Computed properties of Al2B2P3N (Imm2)

This crystal was modelled from AlBN2 (Imm2; itself made from BN by substitution) by replacing 75% of the N by P in an ordered pattern.

How was it computed?
PBE+D3(BJ): plane-wave DFT, gave the structure

Computing times, on virtual CPUs of a shared Intel Xeon (Granite Rapids) server
Method | k-points | One run
PBE+D3(BJ) | 10×10×10 | 3.3 min on 4 CPUs
One run is the wall time to compute the 16-atom cell from scratch, at fixed geometry with those k-points, plus any analysis of its bands, orbitals and charges, which differs between methods.

An atom moved by 1.1 Å as the cell relaxed, so its bonds may not be those that it was built with. The density of states is a broadened average over interpolated bands, and can be 20% or more from the value at the Fermi level itself. The formation energy's elemental references include orthorhombic P.

Where are the atoms?
Orthorhombic, Imm2 (No. 44), with a = 3.218 Å, b = 28.259 Å, c = 5.436 Å
B 4d (0, 0.3673, 0.000), 2a (0, 0, 0.993), 2b (1/2, 0, 0.493)
N 4d (0, 0.3437, 0.756)
P 4d (0, 0.2781, 0.317), 4d (0, 0.1152, 0.673), 2a (0, 0, 0.329), 2b (0, 1/2, 0.329)
Al 4d (0, 0.2793, 0.891), 4d (0, 0.1610, 0.040)

What does the calculation predict?
Method | Formation energy (eV/atom) | Volume per atom (Å³) | Density of states within 0.4 eV of E_F (states/eV per atom)
PBE+D3(BJ) | −0.255 | 15.45 | 0.08

It has no band gap in PBE+D3(BJ).